Relaxed structures: Zr2CS

One point defect at a time was put into Zr2CS: C vacancy; C-on-S antisite; H interstitial. The perfect cell has 32 atoms. Its lattice was held, and the atoms relaxed.

A neutral C vacancy in Zr2CS (P63/mmc), 32-atom cell, relaxed in PBEsol (VASP):
{"group": "P-3m1", "cell": {"a": 6.775, "c": 12.112}, "sites": [["C", "1a", 0, 0, 0], ["C", "3e", 0, 0.5, 0], ["C", "3f", 0, 0.5, 0.5], ["S", "2d", "1/3", "2/3", 0.2533], ["S", "6i", 0.1661, 0.3321, 0.7498], ["Zr", "2d", "1/3", "2/3", 0.6022], ["Zr", "2d", "1/3", "2/3", 0.8995], ["Zr", "6i", 0.1659, 0.3317, 0.1012], ["Zr", "6i", 0.1715, 0.343, 0.3948]]}

A neutral C-on-S antisite in Zr2CS (P63/mmc), 32-atom cell, relaxed in PBEsol (VASP):
{"group": "P-6m2", "cell": {"a": 6.775, "c": 12.112}, "sites": [["C", "1a", 0, 0, 0], ["C", "2i", "2/3", "1/3", 0.2437], ["C", "6n", 0.1661, 0.3321, 0.2469], ["S", "1d", "1/3", "2/3", 0.5], ["S", "3j", 0.0034, 0.5017, 0], ["S", "3k", 0.334, 0.167, 0.5], ["Zr", "2g", 0, 0, 0.3501], ["Zr", "2h", "1/3", "2/3", 0.1477], ["Zr", "6n", 0.3183, 0.1591, 0.1397], ["Zr", "6n", 0.501, 0.002, 0.3484]]}
